Relaxed structures: Sc2PdAg

In Sc2PdAg, every Sc atom was replaced by Ti, Y or Hf. Each began in the structure of Sc2PdAg, and the atoms and the lattice relaxed within its symmetry.

Sc2PdAg (Fm-3m), relaxed in vdW-DF2 (VASP):
{"group": "Fm-3m", "cell": {"a": 6.878}, "sites": [["Ag", "4b", 0, 0, 0.5], ["Pd", "4a", 0, 0, 0], ["Sc", "8c", 0.25, 0.25, 0.25]]}

Sc2PdAg (Fm-3m), relaxed in LDA (ABINIT):
{"group": "Fm-3m", "cell": {"a": 6.565}, "sites": [["Ag", "4b", 0, 0, 0.5], ["Pd", "4a", 0, 0, 0], ["Sc", "8c", 0.25, 0.25, 0.25]]}

Sc2PdAg (Fm-3m), relaxed in TPSS (VASP):
{"group": "Fm-3m", "cell": {"a": 6.7}, "sites": [["Ag", "4b", 0, 0, 0.5], ["Pd", "4a", 0, 0, 0], ["Sc", "8c", 0.25, 0.25, 0.25]]}

Ti2PdAg (Fm-3m), spin-polarized, unstable to distortion according to a learned potential, relaxed in vdW-DF2 (VASP):
{"group": "Fm-3m", "cell": {"a": 6.61}, "sites": [["Ag", "4b", 0, 0, 0.5], ["Pd", "4a", 0, 0, 0], ["Ti", "8c", 0.25, 0.25, 0.25]]}

Ti2PdAg (Fm-3m), spin-polarized, unstable to distortion according to a learned potential, relaxed in LDA (ABINIT) (doubtful):
{"group": "Fm-3m", "cell": {"a": 6.288}, "sites": [["Ag", "4b", 0, 0, 0.5], ["Pd", "4a", 0, 0, 0], ["Ti", "8c", 0.25, 0.25, 0.25]]}

Y2PdAg (Fm-3m), relaxed in vdW-DF2 (VASP):
{"group": "Fm-3m", "cell": {"a": 7.306}, "sites": [["Ag", "4b", 0, 0, 0.5], ["Pd", "4a", 0, 0, 0], ["Y", "8c", 0.25, 0.25, 0.25]]}

Y2PdAg (Fm-3m), relaxed in LDA (ABINIT):
{"group": "Fm-3m", "cell": {"a": 6.962}, "sites": [["Ag", "4b", 0, 0, 0.5], ["Pd", "4a", 0, 0, 0], ["Y", "8c", 0.25, 0.25, 0.25]]}

Y2PdAg (Fm-3m), relaxed in TPSS (VASP):
{"group": "Fm-3m", "cell": {"a": 7.106}, "sites": [["Ag", "4b", 0, 0, 0.5], ["Pd", "4a", 0, 0, 0], ["Y", "8c", 0.25, 0.25, 0.25]]}

Hf2PdAg (Fm-3m), unstable to distortion according to a learned potential, relaxed in PBEsol (Quantum ESPRESSO):
{"group": "Fm-3m", "cell": {"a": 6.643}, "sites": [["Ag", "4b", 0, 0, 0.5], ["Hf", "8c", 0.25, 0.25, 0.25], ["Pd", "4a", 0, 0, 0]]}

Hf2PdAg (Fm-3m), unstable to distortion according to a learned potential, relaxed in vdW-DF2 (VASP):
{"group": "Fm-3m", "cell": {"a": 6.878}, "sites": [["Ag", "4b", 0, 0, 0.5], ["Hf", "8c", 0.25, 0.25, 0.25], ["Pd", "4a", 0, 0, 0]]}

Hf2PdAg (Fm-3m), unstable to distortion according to a learned potential, relaxed in LDA (ABINIT):
{"group": "Fm-3m", "cell": {"a": 6.553}, "sites": [["Ag", "4b", 0, 0, 0.5], ["Hf", "8c", 0.25, 0.25, 0.25], ["Pd", "4a", 0, 0, 0]]}

Ti2PdAg (Fm-3m), held on the lattice of Sc2PdAg, spin-polarized, relaxed in r2SCAN (VASP):
{"group": "Fm-3m", "cell": {"a": 6.714}, "sites": [["Ag", "4b", 0, 0, 0.5], ["Pd", "4a", 0, 0, 0], ["Ti", "8c", 0.25, 0.25, 0.25]]}

Ti2PdAg (Fm-3m), held on the lattice of Sc2PdAg, spin-polarized, relaxed in PBEsol (Quantum ESPRESSO):
{"group": "Fm-3m", "cell": {"a": 6.643}, "sites": [["Ag", "4b", 0, 0, 0.5], ["Pd", "4a", 0, 0, 0], ["Ti", "8c", 0.25, 0.25, 0.25]]}

Ti2PdAg (Fm-3m), held on the lattice of Sc2PdAg, spin-polarized, relaxed in vdW-DF2 (VASP):
{"group": "Fm-3m", "cell": {"a": 6.878}, "sites": [["Ag", "4b", 0, 0, 0.5], ["Pd", "4a", 0, 0, 0], ["Ti", "8c", 0.25, 0.25, 0.25]]}

Ti2PdAg (Fm-3m), held on the lattice of Sc2PdAg, spin-polarized, relaxed in LDA (ABINIT) (doubtful):
{"group": "Fm-3m", "cell": {"a": 6.565}, "sites": [["Ag", "4b", 0, 0, 0.5], ["Pd", "4a", 0, 0, 0], ["Ti", "8c", 0.25, 0.25, 0.25]]}
